Relaxed structures: SrNiGeN

Films of SrNiGeN with (100) faces were cut to different thicknesses. Each has the bulk's composition, and bare surfaces. Indices refer to the conventional cell of the ordered crystal (P4/nmm). The in-plane lattice was held at the bulk's, and all atoms relaxed.

SrNiGeN (P4/nmm), relaxed in PBEsol (GPAW):
{"group": "P4/nmm", "origin": 2, "cell": {"a": 3.759, "c": 9.08}, "sites": [["Ge", "2c", 0.25, 0.25, 0.1573], ["N", "2c", 0.25, 0.25, 0.3588], ["Ni", "2a", 0.25, 0.75, 0], ["Sr", "2c", 0.25, 0.25, 0.6402]]}

The (100) surface of SrNiGeN (P4/nmm), 3.8 Å film, relaxed in r2SCAN (VASP):
8
Lattice="3.7923 0 0 0 9.0801 0 0 0 14.8817" pbc="T T F"
Ge 0 1.562 6.51
Sr 0 5.752 6.497
N 0 3.317 6.849
Ni 1.896 0.319 6.851
N 1.896 5.763 8.033
Ni 0 8.762 8.031
Sr 1.896 3.328 8.384
Ge 1.896 7.518 8.372

The (100) surface of SrNiGeN (P4/nmm), 3.8 Å film, relaxed in PBEsol (GPAW):
8
Lattice="3.759 0 0 0 9.0793 0 0 0 14.8817" pbc="T T F"
Ge 0 1.565 6.495
Sr 0 5.753 6.507
Ni 1.88 0.312 6.842
N 0 3.336 6.853
N 1.88 5.743 8.029
Ni 0 8.767 8.039
Sr 1.88 3.326 8.375
Ge 1.88 7.515 8.387

The (100) surface of SrNiGeN (P4/nmm), 5.6 Å film, relaxed in r2SCAN (VASP):
12
Lattice="3.7923 0 0 0 9.0801 0 0 0 16.7634" pbc="T T F"
Ge 0 1.511 6.293
N 0 3.258 6.596
Sr 0 5.656 6.577
Ni 1.896 0.233 6.796
Sr 1.896 3.102 8.382
N 1.896 5.771 8.382
Ge 1.896 7.639 8.382
Ni 0 8.992 8.382
Ni 1.896 0.233 9.967
N 0 3.258 10.167
Sr 0 5.656 10.186
Ge 0 1.511 10.471

The (100) surface of SrNiGeN (P4/nmm), 5.6 Å film, relaxed in PBEsol (GPAW):
12
Lattice="3.759 0 0 0 9.0793 0 0 0 16.7634" pbc="T T F"
Ge 0 1.511 6.299
N 0 3.277 6.611
Sr 0 5.645 6.591
Ni 1.88 0.234 6.807
Sr 1.88 3.099 8.382
N 1.88 5.749 8.382
Ge 1.88 7.63 8.382
Ni 0 9.003 8.382
Ni 1.88 0.234 9.956
N 0 3.277 10.153
Sr 0 5.645 10.172
Ge 0 1.511 10.464

The (100) surface of SrNiGeN (P4/nmm), 7.5 Å film, relaxed in r2SCAN (VASP):
16
Lattice="3.7923 0 0 0 9.0801 0 0 0 18.6451" pbc="T T F"
Ge 0 1.631 6.323
Sr 0 5.768 6.521
N 0 3.368 6.694
Ni 1.896 0.354 6.779
N 1.896 5.892 8.193
Ge 1.896 7.727 8.314
Ni 0 0.016 8.387
Sr 1.896 3.251 8.378
Ge 0 1.353 10.332
Sr 0 5.829 10.267
Ni 1.896 9.064 10.258
N 0 3.188 10.452
Ni 0 8.726 11.866
N 1.896 5.712 11.951
Sr 1.896 3.312 12.124
Ge 1.896 7.449 12.322

The (100) surface of SrNiGeN (P4/nmm), 7.5 Å film, relaxed in PBEsol (GPAW):
16
Lattice="3.759 0 0 0 9.0793 0 0 0 18.6451" pbc="T T F"
Ge 0 1.632 6.344
Sr 0 5.761 6.538
N 0 3.389 6.714
Ni 1.88 0.353 6.801
N 1.88 5.865 8.195
Ge 1.88 7.713 8.324
Ni 0 0.02 8.395
Sr 1.88 3.256 8.386
Ge 0 1.366 10.321
Sr 0 5.824 10.259
Ni 1.88 9.059 10.251
N 0 3.215 10.45
Ni 0 8.727 11.844
N 1.88 5.691 11.931
Sr 1.88 3.319 12.107
Ge 1.88 7.447 12.301
